Relaxed structures: Y2GaSn2As

A uniaxial stress strained Y2GaSn2As along [100]. Positive strain is tensile. Indices refer to the conventional cell of the ordered crystal (Amm2). The atoms and the rest of the lattice relaxed, so that the only stress is the imposed one.

Y2GaSn2As (Amm2), -0.8% uniaxial strain along [100], relaxed in PBE (VASP):
{"group": "Amm2", "cell": {"a": 6.118, "b": 4.424, "c": 10.695}, "sites": [["As", "2b", 0.5, 0, 0.6489], ["Ga", "2a", 0, 0, 0.3626], ["Sn", "4c", 0.2434, 0, 0.9939], ["Y", "2a", 0, 0, 0.6719], ["Y", "2b", 0.5, 0, 0.3288]]}

Y2GaSn2As (Amm2), -1.6% uniaxial strain along [100], relaxed in PBE (VASP):
{"group": "Amm2", "cell": {"a": 6.069, "b": 4.433, "c": 10.718}, "sites": [["As", "2b", 0.5, 0, 0.65], ["Ga", "2a", 0, 0, 0.3622], ["Sn", "4c", 0.2438, 0, 0.9937], ["Y", "2a", 0, 0, 0.6716], ["Y", "2b", 0.5, 0, 0.3287]]}

Y2GaSn2As (Amm2), -2.4% uniaxial strain along [100], relaxed in PBE (VASP):
{"group": "Amm2", "cell": {"a": 6.019, "b": 4.442, "c": 10.741}, "sites": [["As", "2b", 0.5, 0, 0.6509], ["Ga", "2a", 0, 0, 0.3619], ["Sn", "4c", 0.2443, 0, 0.9936], ["Y", "2a", 0, 0, 0.6714], ["Y", "2b", 0.5, 0, 0.3285]]}

Y2GaSn2As (Amm2), -2.4% uniaxial strain along [100], other dimensions held, relaxed in PBE (VASP):
{"group": "Amm2", "cell": {"a": 6.019, "b": 4.415, "c": 10.666}, "sites": [["As", "2b", 0.5, 0, 0.6495], ["Ga", "2a", 0, 0, 0.3623], ["Sn", "4c", 0.2442, 0, 0.9939], ["Y", "2a", 0, 0, 0.6718], ["Y", "2b", 0.5, 0, 0.3287]]}
